Relaxed structures: CuGaF4

In CuGaF4, every Ga atom was replaced by Al, Sc or In. Each began in the structure of CuGaF4, and the atoms and the lattice relaxed within its symmetry.

CuScF4 (R-3m), held on the lattice of CuGaF4, relaxed in PBE (GPAW):
{"group": "R-3m", "cell": {"a": 3.677, "c": 17.591}, "sites": [["Cu", "3a", 0, 0, 0], ["F", "6c", 0, 0, 0.139], ["F", "6c", 0, 0, 0.3859], ["Sc", "3b", 0, 0, 0.5]]}
